Monoclinic Mg9Er2Mn4Pb8 from first principles

The starting structure is that of Mg17Ce2Ru4 (I-42m), with Ce replaced by Er, Ru replaced by Mn, and the Mg on one of its sites replaced by Pb.

Method
VASP relaxed the atoms and the lattice in PBE, with PBE PAW potentials (Mg, Mn_pv, Er_3, Pb_d), a 520 eV cutoff, Gaussian smearing of 0.1 eV and 4×4×4 k-points along the computed cell's own vectors. The spins are collinear and spin–orbit coupling is left out, so no moment has an orbital part. An atom's moment is the part within a sphere round it, so the atoms' moments needn't add up to the cell's. In a test, such moments on V to Ni lay typically 0.2 to 0.4 μB from measured ordered moments. In a test, a search of spin orders like the one below ended with antiparallel spins for three in four known antiferromagnets, and with parallel ones for seven in eight ferromagnets.

Computing times, on virtual CPUs of a shared Intel Xeon server
Method | k-points | Work | Runs | Total CPU time
PBE (VASP) | 4×4×4 | 1 cell of 23 atoms, relaxed | 22 | 62 h
A total includes any relaxation, mostly from another method's geometry, and further runs for band edges, spin states, other properties or references, whose cells and meshes can differ.

The 4f electrons of Er are frozen in the core, as in Er³⁺, so no computed moment includes theirs. By Hund's rules the free ion has 9 μB, from spin and orbit together, and a crystal's field can lower that. The PBE formation energy is against the pure elements, each relaxed by the same method, and has no fitted corrections. In a test on known compounds, such values lay typically 0.05 eV per atom from measured enthalpies, and over 0.18 in one case of ten.

Structure
The crystal is monoclinic (Cm). Its 23-atom cell in JSON:
{"lattice_angstrom": [[-4.8897, 4.8897, 4.5184], [5.562, -5.562, 5.8694], [4.9887, 5.661, -5.1939]], "species": ["Mg", "Mg", "Mg", "Mg", "Mg", "Mg", "Mg", "Mg", "Mg", "Mn", "Mn", "Mn", "Mn", "Er", "Er", "Pb", "Pb", "Pb", "Pb", "Pb", "Pb", "Pb", "Pb"], "fractional": [[0.9578, 0.013, 0.0], [0.8247, 0.5244, 0.2931], [0.1971, 0.502, 0.7914], [0.5316, 0.2314, 0.7069], [0.4057, 0.7106, 0.2086], [0.3058, 0.3301, 0.5004], [0.8054, 0.8296, 0.4996], [0.1396, 0.7971, 0.0], [0.6849, 0.1724, 0.0], [0.1395, 0.1307, 0.6217], [0.5178, 0.509, 0.3783], [0.5004, 0.8742, 0.0], [0.9289, 0.4944, 0.0], [0.6845, 0.661, 0.0], [0.3505, 0.3186, 0.0], [0.1404, 0.8705, 0.3422], [0.5221, 0.7492, 0.6773], [0.4791, 0.1652, 0.247], [0.8838, 0.1784, 0.7583], [0.232, 0.9181, 0.753], [0.1255, 0.4201, 0.2417], [0.8448, 0.0719, 0.3227], [0.7981, 0.5283, 0.6578]]}

Spin moments in μB, without the 4f electrons of Er, in the same order of atoms:
PBE: 0.00 0.00 −0.01 0.00 −0.01 −0.02 −0.02 −0.01 0.00 3.18 3.18 3.38 −3.59 0.07 −0.11 −0.01 −0.03 −0.01 −0.01 −0.01 −0.01 −0.03 −0.01

Results
Net spin moment of the 23-atom cell, without the 4f electrons of Er: PBE gives 5.90 μB
Formation energy: PBE gives 0.127 eV/atom
Volume: PBE gives 24.93 Å³ per atom

In PBE the state given has antiparallel spins that don't cancel, and no gap or one of under 0.1 eV. Its spins started with sizes of 4 μB on Mn. The crystal was first relaxed from a start with parallel spins, and two other patterns of signs were then tried at that geometry. The lower lay 9 meV per atom of Mn below the first state, so it was relaxed in its turn and is the one given. The first had parallel spins, with a net moment of 12.09 μB for this cell. So small a difference leaves the true order open. The relaxation kept the symmetry of the atoms and their starting spins. Any distortions of under 0.02 Å were then averaged out. The crystal started in the space group I-42m and ended in Cm. That change may belong to this one state at 0 K, and need not be seen in a sample.

As the formation energy is positive, the crystal is unstable against its elements in this method.